Monoclinic Hf3ZrSiCN2 from first principles

This crystal was modelled from Hf3ZrC2N2 (Pm; itself made from HfN by substitution) by making a 1 + 1 superlattice of C and Si (010) planes ({11-20} on the underlying hexagonal axes).

How was it computed?
PBEsol: plane-wave DFT (VASP), gave the structure
PET-MAD-S 1.6: machine-learned potential, relaxed for itself

Computing times, on virtual CPUs of a shared server
Method | k-points | One run
PBEsol (VASP) | 11×7×7 | 2.8 min on 2 CPUs
LAK (VASP) | 11×7×7 | 4.2 min on 4 CPUs
PET-MAD-S 1.6 | n/a | under 1 s on 1 CPU
One run is the wall time to compute the 8-atom cell from scratch, at fixed geometry with those k-points, plus any analysis of its bands, orbitals and charges, which differs between methods.

The density of states is a broadened average over interpolated bands, and can be 20% or more from the value at the Fermi level itself. The formation energy's elemental references include diamond-cubic C.

Where are the atoms?
Monoclinic, Pm (No. 6), with a = 5.839 Å, b = 3.309 Å, c = 5.891 Å, β = 109.3°
Si 1b (0.751, 1/2, 0.751)
C 1a (0.752, 0, 0.249)
N 1a (0.249, 0, 0.755), 1b (0.246, 1/2, 0.245)
Zr 1a (0.474, 0, 0.470)
Hf 1a (0.027, 0, 0.031), 1b (0.490, 1/2, 0.014), 1b (0.010, 1/2, 0.486)

What does the calculation predict?
Property | Method and value
Formation energy (eV/atom) | PBEsol gives −1.150, PET-MAD-S 1.6 gives −1.199
Volume per atom (Å³) | PBEsol gives 13.43, PET-MAD-S 1.6 gives 13.78
Bulk modulus (GPa) | PET-MAD-S 1.6 gives 195
Density of states within 0.4 eV of E_F (states/eV per atom) | PBEsol gives 0.31

It has no band gap in PBEsol.

What is known of its stability?
At 0 K, PET-MAD-S 1.6 finds no imaginary vibration in a supercell of 16 atoms.